Relaxed structures from a DFT study of La on Si's site in Si2ON2 (Cmc21)

They can include metastable forms and reference structures, such as a clean host or a free molecule. Learned potentials proposed many of the starting structures, and made any amorphous part.

A periodic cell (LaN32O16Si31, charge -1), relaxed in r2SCAN:
80
Lattice="8.8846 -5.5009 0 -8.8846 -5.5009 0 0 -5.5009 -9.712" pbc="T T T"
Si -3.106 -12.85 -9.668
Si -1.562 -10.205 -9.656
Si -2.788 -7.431 -9.704
O -4.641 -12.374 -9.561
Si 6.944 -10.079 -9.461
O 0.028 -9.96 -9.424
N 2.01 -11.751 -9.008
N 2.548 -8.996 -9.013
N -6.083 -8.892 -8.971
N 1.637 -6.321 -9.045
N -2.037 -11.699 -8.914
N -2.469 -8.932 -8.907
N 5.837 -8.899 -8.906
N 6.809 -11.667 -8.84
O -0.622 -15.023 -8.739
Si 1.483 -6.32 -7.391
Si -1.548 -11.851 -7.267
Si 1.611 -11.903 -7.336
Si -5.92 -9.132 -7.347
Si 2.795 -9.078 -7.315
Si -2.829 -9.095 -7.22
Si 5.852 -9.027 -7.179
Si -1.63 -6.284 -7.202
O 0.022 -12.225 -7.124
O -4.37 -9.482 -6.913
O -0.071 -6.564 -6.904
O 4.318 -9.353 -6.797
N 2.558 -13.122 -6.578
N -6.902 -10.351 -6.6
N 1.889 -10.36 -6.604
N 2.42 -7.563 -6.595
N -2.489 -13.043 -6.474
N -1.848 -10.32 -6.484
N 6.776 -10.304 -6.455
N -2.497 -7.582 -6.461
Si 2.906 -7.446 -4.956
Si 1.636 -10.227 -4.91
Si -6.007 -7.526 -4.919
Si 1.593 -4.756 -4.936
Si -1.487 -10.134 -4.808
Si -2.87 -7.424 -4.8
Si 6.069 -7.358 -4.795
Si -1.573 -4.662 -4.844
O 0.021 -4.431 -4.674
O 0.088 -9.808 -4.557
O -4.454 -7.177 -4.557
O 4.475 -7.058 -4.641
N 1.877 -11.815 -4.262
N -6.368 -9.036 -4.154
N 2.659 -8.992 -4.236
N 6.552 -8.844 -4.061
N 1.938 -6.266 -4.143
N -1.893 -11.618 -4.001
N -2.412 -8.906 -4.021
N -1.995 -6.146 -4.045
Si 3.122 -9.127 -2.579
Si -7.109 -6.36 -2.557
Si 1.559 -6.441 -2.475
Si 2.849 -3.683 -2.472
Si -2.886 -9.062 -2.368
Si -1.6 -6.348 -2.384
Si -2.623 -3.484 -2.395
Si 7.444 -6.204 -2.329
O -4.446 -9.475 -2.224
O 4.679 -9.028 -2.212
O -0.03 -6.786 -2.197
O 0.173 -11.711 -2.143
N 2.543 -10.534 -1.982
N -6.489 -7.72 -1.731
N 2.434 -7.725 -1.714
N 1.935 -4.936 -1.712
N 6.762 -7.564 -1.573
N -2.583 -7.54 -1.608
N -1.876 -4.824 -1.63
N -1.938 -10.24 -1.505
La 0.966 -9.703 -0.486
Si 3.011 -7.454 -0.056
O 4.552 -6.969 -0.098
Si 1.612 -4.743 -0.023
Si 2.694 -1.897 -0.039

A periodic cell (LaN32O16Si31, charge +1, atomic moments summing to 1.4 μB), relaxed in r2SCAN:
80
Lattice="8.8846 -5.5009 0 -8.8846 -5.5009 0 0 -5.5009 -9.712" pbc="T T T"
Si -2.919 -12.952 -9.666
Si -1.542 -10.253 -9.67
Si -2.826 -7.554 -9.687
O 4.524 -12.565 -9.579
O -4.444 -12.428 -9.543
Si 7.047 -10.297 -9.487
O 0.022 -9.868 -9.457
N 2.469 -14.303 -8.989
N 1.964 -11.67 -9.01
N 2.545 -8.905 -8.993
N 1.803 -6.326 -9.013
O -0.389 -15.386 -8.912
N -1.868 -11.795 -8.932
N -2.51 -9.053 -8.922
N 6.062 -9.001 -8.916
N -2.046 -6.33 -8.845
Si -6.014 -9.065 -7.351
Si 1.606 -11.813 -7.305
Si 2.828 -9.022 -7.285
Si 1.512 -6.277 -7.319
Si -1.532 -11.901 -7.24
Si -2.873 -9.164 -7.238
Si 5.919 -9.114 -7.196
Si -1.601 -6.397 -7.208
O 0.05 -12.21 -7.056
O -4.457 -9.465 -7.068
O -0.023 -6.671 -6.97
O 4.357 -9.38 -6.879
N 2.572 -13.033 -6.573
N -6.969 -10.274 -6.592
N 1.882 -10.275 -6.578
N 2.487 -7.502 -6.563
N -2.456 -13.127 -6.481
N -1.93 -10.396 -6.481
N 6.833 -10.393 -6.48
N -2.477 -7.674 -6.462
Si 1.603 -10.156 -4.881
Si -5.971 -7.415 -4.895
Si 2.919 -7.379 -4.918
Si 1.583 -4.641 -4.916
Si -1.531 -10.212 -4.814
Si -2.842 -7.484 -4.806
Si 6.059 -7.439 -4.809
Si -1.571 -4.708 -4.848
O 0.034 -9.834 -4.554
O -4.405 -7.132 -4.562
O 4.488 -7.074 -4.614
O 0.005 -4.375 -4.639
N 1.97 -11.682 -4.164
N 2.576 -8.903 -4.175
N 1.993 -6.143 -4.152
N 6.431 -8.957 -4.069
N -6.362 -8.924 -4.146
N -1.913 -6.227 -4.069
N -1.902 -11.707 -4.028
N -2.446 -8.98 -4.028
Si 3.008 -9.062 -2.518
Si -7.244 -6.297 -2.463
Si 1.664 -6.254 -2.498
Si 2.91 -3.546 -2.478
Si -2.838 -9.142 -2.372
Si -1.543 -6.357 -2.415
Si 7.385 -6.365 -2.36
Si -2.77 -3.612 -2.403
O 0.079 -12.123 -2.172
O -4.416 -9.413 -2.16
O 4.537 -9.377 -2.154
O 0.077 -6.674 -2.192
N 1.981 -10.24 -1.882
N -6.31 -7.537 -1.733
N 2.554 -7.533 -1.731
N 1.96 -4.769 -1.707
N -2.349 -7.659 -1.591
N 6.522 -7.642 -1.618
N -1.903 -4.885 -1.635
N -1.897 -10.356 -1.542
La 0.428 -8.788 -0.812
Si 2.901 -1.885 -0.058
Si 2.98 -7.364 -0.033
Si 1.597 -4.636 -0.03

A periodic cell (LaN32O16Si31, charge +3), relaxed in r2SCAN:
80
Lattice="8.8846 -5.5009 0 -8.8846 -5.5009 0 0 -5.5009 -9.712" pbc="T T T"
Si -2.843 -12.927 -9.676
Si -1.599 -10.187 -9.682
Si -2.866 -7.486 -9.697
O 4.407 -12.636 -9.613
O -4.404 -12.495 -9.627
Si 7.125 -10.222 -9.564
Si 1.523 -10.045 -9.629
O -0.034 -9.747 -9.513
O -0.205 -15.343 -9.397
N 1.962 -11.588 -8.956
N -1.889 -11.711 -8.93
N 6.764 -11.718 -8.867
N -6.042 -10.243 -8.854
N -2.554 -8.98 -8.919
N 6.208 -8.941 -8.9
N 2.463 -8.783 -8.922
N -6.548 -11.376 -8.741
Si -1.514 -11.866 -7.253
Si 1.618 -11.874 -7.286
Si -5.993 -9.29 -7.209
Si -2.85 -9.139 -7.233
Si 5.974 -9.074 -7.21
Si 2.854 -9.043 -7.245
O -0.037 -6.727 -7.203
Si -1.636 -6.362 -7.246
Si 1.5 -6.314 -7.152
O 0.057 -12.231 -7.064
O -4.417 -9.552 -6.963
O 4.403 -9.379 -6.937
N 2.558 -13.178 -6.644
N 1.931 -10.331 -6.554
N -2.481 -13.067 -6.494
N -1.846 -10.336 -6.501
N 6.929 -10.338 -6.495
N -2.505 -7.624 -6.48
N 2.485 -7.536 -6.496
N 1.809 -4.82 -6.421
Si 1.643 -10.201 -4.864
Si -6.012 -7.507 -4.918
Si -1.508 -10.19 -4.827
Si -2.877 -7.466 -4.825
Si 2.931 -7.412 -4.847
Si 6.037 -7.398 -4.828
Si -1.616 -4.681 -4.825
Si 1.492 -4.674 -4.78
O -4.458 -7.211 -4.585
O 4.473 -7.013 -4.576
O 0.071 -9.82 -4.468
O -0.056 -4.394 -4.449
N 1.926 -11.774 -4.209
N -1.901 -11.684 -4.063
N -6.417 -8.975 -4.067
N 2.616 -8.95 -4.138
N 6.383 -8.917 -4.088
N -2.001 -6.194 -4.073
N 1.933 -6.199 -4.111
N -2.435 -8.954 -4.043
Si 3.062 -9.148 -2.474
Si -7.241 -6.309 -2.501
Si 1.563 -6.329 -2.498
Si -2.907 -9.091 -2.405
Si -1.623 -6.302 -2.423
Si 7.319 -6.318 -2.392
Si -2.757 -3.553 -2.412
Si 2.871 -3.579 -2.415
O 0.039 -11.831 -2.166
O -0.002 -6.621 -2.189
O -4.461 -9.337 -2.136
O 4.582 -9.288 -2.078
N 2.135 -10.362 -1.858
La 0.198 -9.09 -1.714
N -6.512 -7.624 -1.654
N 2.444 -7.612 -1.736
N -2.054 -10.345 -1.597
N -2.368 -7.635 -1.624
N 6.536 -7.597 -1.613
N -1.924 -4.834 -1.646
N 2.17 -4.983 -1.526
Si 2.998 -6.681 -0.427
Si -5.951 -7.35 -0.064

A periodic cell (LaN32O16Si31, atomic moments summing to 0.7 μB), relaxed in r2SCAN:
80
Lattice="8.8846 -5.5009 0 -8.8846 -5.5009 0 0 -5.5009 -9.712" pbc="T T T"
Si -2.931 -12.949 -9.667
Si -1.549 -10.247 -9.669
Si -2.843 -7.547 -9.685
O 4.524 -12.517 -9.588
O -4.455 -12.421 -9.541
Si 7.046 -10.294 -9.48
O 0.017 -9.865 -9.46
N 2.529 -14.322 -8.996
N 1.975 -11.652 -9.017
N 2.536 -8.888 -9.002
N 1.768 -6.348 -9.006
O -0.412 -15.391 -8.855
N -1.884 -11.787 -8.929
N -2.521 -9.048 -8.918
N 6.048 -9 -8.917
N -2.039 -6.335 -8.843
Si -6.014 -9.044 -7.386
Si 1.621 -11.816 -7.318
Si 2.82 -9.013 -7.292
Si 1.515 -6.264 -7.316
Si -1.526 -11.898 -7.244
Si -2.883 -9.162 -7.231
Si 5.916 -9.112 -7.196
Si -1.596 -6.393 -7.204
O 0.055 -12.206 -7.071
O -4.457 -9.453 -7.025
O 4.354 -9.37 -6.884
O -0.022 -6.656 -6.936
N 2.585 -13.024 -6.569
N -6.958 -10.264 -6.595
N 1.881 -10.272 -6.589
N 2.491 -7.494 -6.567
N -2.447 -13.127 -6.482
N -1.929 -10.395 -6.482
N 6.82 -10.394 -6.472
N -2.468 -7.674 -6.456
Si 1.615 -10.158 -4.885
Si -5.975 -7.417 -4.9
Si 2.924 -7.384 -4.92
Si 1.592 -4.646 -4.922
Si -1.523 -10.211 -4.815
Si -2.842 -7.485 -4.8
Si 6.063 -7.436 -4.809
Si -1.569 -4.71 -4.844
O 0.039 -9.829 -4.575
O -4.403 -7.137 -4.556
O 4.495 -7.06 -4.626
O 0.008 -4.38 -4.644
N 1.96 -11.695 -4.188
N 2.597 -8.905 -4.197
N 1.993 -6.148 -4.15
N 6.435 -8.955 -4.068
N -6.359 -8.928 -4.148
N -1.909 -6.229 -4.061
N -1.899 -11.704 -4.027
N -2.44 -8.982 -4.022
Si 2.977 -9.089 -2.521
Si -7.248 -6.268 -2.485
Si 1.669 -6.269 -2.488
Si 2.903 -3.539 -2.478
Si -2.837 -9.146 -2.365
Si -1.535 -6.367 -2.405
Si 7.389 -6.373 -2.356
Si -2.785 -3.617 -2.403
O 0.076 -12.153 -2.186
O -4.418 -9.418 -2.165
O 4.525 -9.391 -2.177
O 0.079 -6.697 -2.179
N 1.945 -10.241 -1.909
N -6.314 -7.527 -1.749
N 2.565 -7.538 -1.73
N 1.952 -4.767 -1.713
N -2.369 -7.656 -1.592
N 6.513 -7.647 -1.617
N -1.905 -4.887 -1.635
N -1.897 -10.363 -1.535
La 0.522 -8.839 -0.744
Si 2.883 -1.863 -0.072
Si 2.981 -7.394 -0.01
Si 1.599 -4.636 -0.031

A periodic cell (LaN32O16Si31, charge +2, atomic moments summing to 0.6 μB), relaxed in r2SCAN:
80
Lattice="8.8846 -5.5009 0 -8.8846 -5.5009 0 0 -5.5009 -9.712" pbc="T T T"
Si -2.888 -12.927 -9.683
O -4.425 -12.466 -9.686
Si -1.6 -10.201 -9.676
Si -2.846 -7.489 -9.692
O 4.436 -12.598 -9.635
Si 7.085 -10.203 -9.551
Si 1.54 -10.038 -9.625
O -0.029 -9.778 -9.517
O -0.277 -15.256 -9.327
N 1.967 -11.592 -8.952
N -1.904 -11.727 -8.932
N 6.785 -11.72 -8.87
N -6.104 -10.117 -8.877
N -2.546 -8.983 -8.915
N 6.117 -8.95 -8.905
N 2.457 -8.767 -8.919
N -6.632 -11.388 -8.783
Si -1.516 -11.875 -7.256
Si 1.624 -11.897 -7.282
Si -5.973 -9.336 -7.276
Si -2.845 -9.137 -7.221
Si 5.94 -9.076 -7.206
Si 2.832 -9.037 -7.242
O -0.018 -6.7 -7.165
Si -1.602 -6.354 -7.247
Si 1.54 -6.296 -7.229
O 0.053 -12.243 -7.075
O -4.392 -9.516 -6.902
O 4.38 -9.39 -6.903
N -6.324 -7.703 -6.662
N 1.921 -10.345 -6.553
N -2.49 -13.071 -6.496
N -1.831 -10.342 -6.501
N 6.913 -10.334 -6.499
N -2.474 -7.619 -6.483
N 2.454 -7.551 -6.486
N 1.86 -4.846 -6.41
Si 1.649 -10.215 -4.861
Si -6.011 -7.531 -4.943
Si 2.918 -7.418 -4.859
Si -1.497 -10.193 -4.826
Si -2.871 -7.468 -4.834
Si 6.033 -7.401 -4.828
Si -1.606 -4.685 -4.834
Si 1.516 -4.69 -4.791
O -4.453 -7.222 -4.606
O 4.469 -7.029 -4.577
O 0.077 -9.826 -4.461
O -0.044 -4.414 -4.473
N 1.927 -11.797 -4.223
N -1.903 -11.687 -4.061
N -6.421 -8.977 -4.058
N 2.624 -8.957 -4.144
N 6.403 -8.918 -4.085
N -1.998 -6.195 -4.072
N 1.944 -6.206 -4.092
N -2.424 -8.955 -4.046
Si 3.067 -9.154 -2.483
Si -7.232 -6.322 -2.511
Si 1.574 -6.325 -2.485
Si -2.899 -9.093 -2.411
Si -1.616 -6.316 -2.421
Si 7.327 -6.315 -2.389
Si -2.743 -3.557 -2.41
Si 2.87 -3.56 -2.404
O 0.043 -11.818 -2.171
O -4.455 -9.329 -2.157
O 0.006 -6.636 -2.186
O 4.589 -9.254 -2.09
N 2.147 -10.373 -1.896
N 2.447 -7.619 -1.727
N -2.056 -10.35 -1.589
La 0.248 -9.121 -1.598
N -6.519 -7.618 -1.64
N -2.358 -7.646 -1.621
N 6.567 -7.607 -1.607
N -1.927 -4.848 -1.643
N 2.164 -4.97 -1.527
Si 3.001 -6.71 -0.409
Si -6.006 -7.251 -0.018

A periodic cell (LaN32O16Si31, charge +2, atomic moments summing to 2.1 μB), relaxed in r2SCAN:
80
Lattice="8.8846 -5.5009 0 -8.8846 -5.5009 0 0 -5.5009 -9.712" pbc="T T T"
Si -2.881 -12.96 -9.663
Si -1.549 -10.25 -9.672
Si -2.83 -7.562 -9.692
O 4.512 -12.594 -9.587
O -4.424 -12.469 -9.523
Si 7.069 -10.319 -9.503
O 0.011 -9.852 -9.454
O -0.317 -15.486 -8.986
N 2.42 -14.261 -8.955
N -6.929 -11.738 -8.979
N 1.954 -11.669 -9.005
N 2.534 -8.911 -8.997
N -1.858 -11.789 -8.931
N -2.519 -9.056 -8.923
N 6.136 -9.001 -8.911
N -2.07 -6.332 -8.842
Si 1.604 -11.807 -7.294
Si -6.018 -9.051 -7.302
Si 2.837 -9.026 -7.289
Si 1.504 -6.264 -7.287
Si -1.528 -11.896 -7.237
Si -2.878 -9.169 -7.241
Si 5.946 -9.113 -7.198
Si -1.618 -6.407 -7.21
O -4.472 -9.484 -7.091
O 0.054 -12.204 -7.046
O -0.024 -6.699 -7.033
O 4.372 -9.374 -6.924
N 2.572 -13.025 -6.557
N -6.989 -10.259 -6.575
N 1.891 -10.271 -6.572
N 2.496 -7.49 -6.572
N -2.448 -13.126 -6.482
N -1.933 -10.392 -6.481
N 6.855 -10.394 -6.485
N -2.495 -7.678 -6.461
Si 1.594 -10.147 -4.877
Si -5.973 -7.404 -4.877
Si 2.934 -7.368 -4.912
Si 1.568 -4.633 -4.893
Si -1.535 -10.211 -4.814
Si -2.852 -7.487 -4.803
Si 6.068 -7.439 -4.812
Si -1.577 -4.71 -4.845
O 4.497 -7.062 -4.616
O -0.004 -4.376 -4.61
O 0.029 -9.813 -4.547
O -4.411 -7.121 -4.547
N 1.955 -11.677 -4.159
N 2.575 -8.895 -4.176
N 1.994 -6.14 -4.153
N 6.417 -8.962 -4.073
N -6.367 -8.918 -4.14
N -1.917 -6.231 -4.075
N -1.885 -11.714 -4.034
N -2.468 -8.989 -4.03
Si 3.014 -9.067 -2.52
Si -7.254 -6.292 -2.464
Si 1.655 -6.256 -2.501
Si 2.901 -3.554 -2.476
Si -2.85 -9.146 -2.373
Si -1.556 -6.352 -2.423
Si 7.381 -6.369 -2.366
Si -2.771 -3.613 -2.406
O 0.069 -6.667 -2.204
O 0.075 -12.105 -2.136
O -4.428 -9.399 -2.139
O 4.536 -9.375 -2.139
N 1.991 -10.248 -1.879
N -6.333 -7.543 -1.724
N 2.53 -7.544 -1.726
N 1.954 -4.775 -1.705
N -1.911 -10.363 -1.551
N -2.344 -7.663 -1.597
N 6.522 -7.644 -1.621
N -1.907 -4.885 -1.637
La 0.37 -8.805 -0.896
Si 2.969 -7.329 -0.051
Si 2.937 -1.924 -0.073
Si 1.573 -4.638 -0.033

A periodic cell (LaN32O16Si31, charge -2, atomic moments summing to 0.5 μB), relaxed in r2SCAN:
80
Lattice="8.8846 -5.5009 0 -8.8846 -5.5009 0 0 -5.5009 -9.712" pbc="T T T"
Si -1.612 -10.227 -9.703
O -4.533 -12.488 -9.55
Si 7.156 -10.181 -9.574
O -0.03 -9.907 -9.456
N -1.972 -11.753 -8.965
N 6.928 -11.799 -8.99
N 1.978 -11.678 -8.995
N -2.57 -8.99 -8.974
N 2.493 -8.929 -9
N 1.795 -6.219 -8.99
N 6.073 -8.969 -8.937
N -5.9 -8.755 -8.902
O 8.321 -10.138 -8.218
Si -1.384 -6.12 -7.376
Si -1.548 -11.873 -7.299
Si 1.611 -11.835 -7.309
Si -5.815 -9.025 -7.274
Si -2.761 -9.035 -7.251
Si 2.802 -9.03 -7.312
Si 1.582 -6.268 -7.344
Si 5.901 -9.096 -7.231
O 0.035 -12.248 -7.135
O 4.336 -9.375 -6.93
O -4.296 -9.385 -6.802
O 0.072 -6.642 -6.816
N -6.839 -10.262 -6.582
N -1.831 -10.336 -6.556
N 1.866 -10.288 -6.58
N -2.347 -7.535 -6.561
N 2.526 -7.509 -6.572
N -2.493 -13.083 -6.524
N 2.575 -13.027 -6.541
N 6.694 -10.381 -6.426
Si -1.524 -10.178 -4.864
Si 1.602 -10.163 -4.879
Si -5.972 -7.421 -4.882
Si -2.805 -7.426 -4.919
Si 2.905 -7.39 -4.918
Si -1.6 -4.708 -4.864
Si 1.586 -4.66 -4.929
Si 6.048 -7.424 -4.85
O -0.005 -4.375 -4.728
O 0.037 -9.831 -4.571
O -4.391 -7.124 -4.629
O 4.478 -7.066 -4.615
N 1.94 -11.711 -4.199
N 2.572 -8.907 -4.195
N -1.904 -11.69 -4.116
N -6.409 -8.922 -4.132
N -2.467 -8.945 -4.118
N 6.434 -8.932 -4.097
N -1.92 -6.208 -4.07
N 1.964 -6.167 -4.128
Si -2.9 -9.123 -2.452
Si 2.933 -9.088 -2.515
Si -7.288 -6.304 -2.506
Si 1.582 -6.344 -2.457
Si 2.826 -3.565 -2.458
Si -1.577 -6.393 -2.412
Si 7.315 -6.327 -2.422
Si -2.804 -3.608 -2.442
O 0.015 -12.088 -2.219
O -4.488 -9.394 -2.249
O 4.503 -9.364 -2.228
O 0.012 -6.732 -2.17
N 1.999 -10.313 -1.941
N -2.081 -10.39 -1.66
N -6.433 -7.573 -1.716
N -2.514 -7.623 -1.66
N 2.496 -7.595 -1.681
N 6.507 -7.649 -1.69
N -1.938 -4.88 -1.668
N 1.904 -4.822 -1.702
La 0.976 -9.514 -0.061
O 4.561 -6.794 -0.055
Si -2.842 -1.963 -0.05
Si -2.994 -7.451 -0.002
Si 3.054 -7.325 -0.028
Si 1.56 -4.665 -0.017
Si 2.759 -1.844 -0.023

A periodic cell (LaN32O16Si31, charge -3), relaxed in r2SCAN:
80
Lattice="8.8846 -5.5009 0 -8.8846 -5.5009 0 0 -5.5009 -9.712" pbc="T T T"
Si 1.559 -10.174 -9.708
O -4.523 -12.528 -9.598
La 1.008 -15.019 -9.525
O -0.037 -9.941 -9.456
N -1.984 -11.771 -8.991
N 2.009 -11.677 -8.971
N 7.043 -11.73 -9.043
N -2.546 -8.969 -8.991
N 6.1 -9.019 -8.982
N 2.477 -8.928 -8.983
N -5.751 -8.714 -8.855
N 1.838 -6.216 -8.944
O 8.563 -10.19 -7.94
Si -1.277 -6.036 -7.414
Si -1.553 -11.893 -7.327
Si 1.62 -11.83 -7.291
Si 5.912 -9.141 -7.291
Si -2.733 -9.018 -7.268
Si 2.805 -9.026 -7.296
Si 1.582 -6.263 -7.308
O 0.04 -12.255 -7.165
Si -5.751 -9.012 -7.234
O 4.34 -9.394 -6.958
O 0.096 -6.75 -6.772
O -4.248 -9.399 -6.748
N -2.502 -13.114 -6.569
N -1.81 -10.345 -6.599
N 1.865 -10.282 -6.555
N -2.344 -7.514 -6.602
N 2.568 -13.023 -6.509
N -6.769 -10.268 -6.541
N 2.55 -7.51 -6.548
N 6.649 -10.414 -6.431
Si -2.818 -7.426 -4.971
Si -1.545 -10.193 -4.901
Si 1.581 -10.142 -4.855
Si 6.04 -7.463 -4.897
Si 2.901 -7.389 -4.893
Si -1.622 -4.732 -4.885
Si 1.581 -4.652 -4.921
Si -5.995 -7.392 -4.849
O -0.022 -4.407 -4.742
O 0.008 -9.829 -4.576
O -4.403 -7.119 -4.631
O 4.48 -7.093 -4.611
N -1.904 -11.727 -4.194
N 1.938 -11.673 -4.153
N -2.509 -8.959 -4.178
N 6.412 -8.957 -4.109
N -6.481 -8.882 -4.111
N 2.53 -8.887 -4.149
N -1.927 -6.232 -4.085
N 1.982 -6.147 -4.102
Si -2.974 -9.128 -2.525
Si 2.882 -9.084 -2.46
Si 7.247 -6.348 -2.492
Si -7.35 -6.244 -2.458
Si -1.578 -6.417 -2.43
Si 1.593 -6.338 -2.433
Si -2.837 -3.63 -2.449
Si 2.746 -3.516 -2.442
O -0.049 -12.06 -2.271
O -4.564 -9.283 -2.283
O 4.467 -9.393 -2.237
O 0.017 -6.722 -2.181
N 1.915 -10.264 -1.852
N -2.308 -10.476 -1.784
N -2.513 -7.658 -1.697
N 6.5 -7.679 -1.704
N -6.52 -7.542 -1.68
N -1.958 -4.903 -1.682
N 1.885 -4.808 -1.682
N 2.526 -7.564 -1.643
O 4.624 -6.724 -0.052
Si 7.25 -4.632 -0.123
Si -2.98 -7.499 -0.028
Si 3.129 -7.302 0
Si -1.625 -4.736 -0.005
Si -2.776 -1.908 -0.044
Si 2.754 -1.843 -0.004

A periodic cell (LaN32O16Si31, charge -5), relaxed in r2SCAN:
80
Lattice="8.8846 -5.5009 0 -8.8846 -5.5009 0 0 -5.5009 -9.712" pbc="T T T"
Si -1.52 -10.163 -9.655
Si 1.662 -10.238 -9.681
Si 2.802 -7.432 -9.703
Si -2.999 -12.859 -9.646
O 4.521 -12.499 -9.605
Si 7.093 -10.094 -9.482
O -4.533 -12.397 -9.439
O 0.072 -9.912 -9.42
N -6.158 -8.94 -8.974
N 1.744 -6.349 -9.015
N 1.988 -11.755 -8.946
N -1.956 -11.679 -8.919
N 2.61 -9.022 -8.934
N -2.437 -8.899 -8.923
N 5.969 -8.916 -8.912
O -0.455 -15.058 -8.796
N 6.864 -11.668 -8.842
Si -5.942 -9.127 -7.353
Si 1.549 -6.343 -7.37
Si 1.622 -11.88 -7.247
Si -1.554 -11.791 -7.224
Si -2.794 -9.092 -7.215
Si 2.802 -9.149 -7.206
Si 5.906 -9.031 -7.195
Si -1.585 -6.287 -7.209
O 0.017 -12.186 -7.057
O -4.368 -9.395 -6.965
O -0.022 -6.53 -6.925
O 4.381 -9.354 -6.807
N -6.834 -10.385 -6.558
N -2.492 -13.044 -6.503
N 2.015 -10.445 -6.47
N -1.933 -10.332 -6.462
N 6.837 -10.298 -6.46
N -6.367 -7.662 -6.524
N -2.45 -7.567 -6.459
N 2.429 -7.601 -6.538
O 0.092 -9.309 -5.435
Si -5.984 -7.486 -4.864
Si 2.851 -7.512 -4.876
Si 1.657 -4.743 -4.899
Si -2.807 -7.435 -4.789
Si 6.044 -7.338 -4.821
Si -1.534 -4.633 -4.838
Si 1.336 -10.189 -4.656
Si -1.215 -10.045 -4.687
O 0.069 -4.407 -4.69
O -4.394 -7.174 -4.597
O 4.435 -7.141 -4.647
N 1.972 -11.805 -4.147
N -1.965 -11.598 -4.109
N -6.289 -9.041 -4.11
N 2.549 -8.998 -4.125
N 6.559 -8.833 -4.083
N 1.957 -6.244 -4.096
N -2.345 -8.865 -3.994
N -1.945 -6.124 -4.04
N -0.011 -10.349 -3.341
Si -1.135 -11.662 -2.574
Si 3.058 -9.265 -2.474
Si -2.757 -9.101 -2.352
Si -7.258 -6.451 -2.414
Si 1.622 -6.404 -2.417
Si -1.562 -6.31 -2.372
Si 2.977 -3.683 -2.429
Si -2.635 -3.419 -2.4
O 4.68 -9.228 -2.269
O 0.103 -1.734 -2.302
O -4.324 -9.556 -2.222
O 0.014 -6.709 -2.163
N -6.222 -7.714 -1.68
N 2.521 -7.631 -1.674
N 6.591 -7.441 -1.653
N 1.998 -4.893 -1.662
N -2.529 -7.528 -1.597
N -1.835 -4.775 -1.632
N -1.829 -10.272 -1.483
La 0.993 -9.843 -0.803
Si 2.964 -7.478 -0.002
Si -2.792 -1.885 -0.038

A periodic cell (LaN32O16Si31, charge -4, atomic moments summing to 0.7 μB), relaxed in r2SCAN:
80
Lattice="8.8846 -5.5009 0 -8.8846 -5.5009 0 0 -5.5009 -9.712" pbc="T T T"
Si -1.515 -10.171 -9.65
Si 1.663 -10.233 -9.698
Si -2.996 -12.854 -9.637
O 4.519 -12.531 -9.647
O -4.532 -12.391 -9.45
Si 7.052 -10.11 -9.464
O 0.077 -9.919 -9.43
N 2 -11.751 -8.969
N 2.611 -9.007 -8.963
N -6.192 -8.94 -8.988
N 1.746 -6.329 -9.036
N -1.953 -11.682 -8.906
N -2.425 -8.909 -8.912
N 5.966 -8.91 -8.897
O -0.477 -15.093 -8.783
N 6.827 -11.679 -8.833
Si -5.946 -9.135 -7.365
Si 1.542 -6.337 -7.385
Si 1.63 -11.877 -7.269
Si -1.548 -11.802 -7.214
Si -2.793 -9.109 -7.209
Si 2.808 -9.135 -7.232
Si 5.906 -9.036 -7.178
Si -1.595 -6.301 -7.204
O 0.029 -12.188 -7.064
O -4.374 -9.412 -6.997
O -0.026 -6.542 -6.947
O 4.376 -9.349 -6.807
N -6.85 -10.379 -6.565
N -6.348 -7.656 -6.55
N 2.435 -7.591 -6.556
N -2.473 -13.057 -6.483
N 2.011 -10.43 -6.499
N 6.831 -10.312 -6.451
N -1.944 -10.351 -6.436
N -2.444 -7.588 -6.45
O 0.082 -9.323 -5.428
Si -5.962 -7.5 -4.896
Si 2.868 -7.5 -4.897
Si 1.645 -4.742 -4.906
Si -2.794 -7.451 -4.782
Si 6.058 -7.349 -4.805
Si -1.543 -4.646 -4.83
Si 1.351 -10.178 -4.709
Si -1.212 -10.067 -4.682
O 0.06 -4.402 -4.677
O -4.384 -7.194 -4.587
O 4.448 -7.128 -4.634
N 1.968 -11.81 -4.204
N 2.566 -9.002 -4.151
N -1.909 -11.627 -4.09
N -6.301 -9.032 -4.122
N 6.533 -8.856 -4.066
N 1.957 -6.248 -4.108
N -2.326 -8.884 -3.981
N -1.939 -6.139 -4.033
N 0.062 -10.346 -3.295
Si -1.153 -11.638 -2.52
Si 3.04 -9.26 -2.512
Si -7.238 -6.384 -2.511
Si 1.619 -6.401 -2.432
Si -1.559 -6.314 -2.364
Si 2.968 -3.644 -2.441
Si -2.665 -3.446 -2.387
Si -2.763 -9.09 -2.343
O -4.335 -9.514 -2.211
O 4.643 -9.283 -2.224
O 0.021 -6.703 -2.152
O 0.153 -1.56 -2.061
N 2.491 -7.677 -1.691
N -6.226 -7.638 -1.718
N 6.593 -7.463 -1.657
N 2.01 -4.884 -1.679
N -2.517 -7.531 -1.584
N -1.844 -4.784 -1.625
N -1.839 -10.268 -1.471
La 0.953 -9.817 -0.732
Si 2.965 -7.484 -0.017
Si -2.79 -1.909 -0.036
Si 2.805 -1.914 -0.007
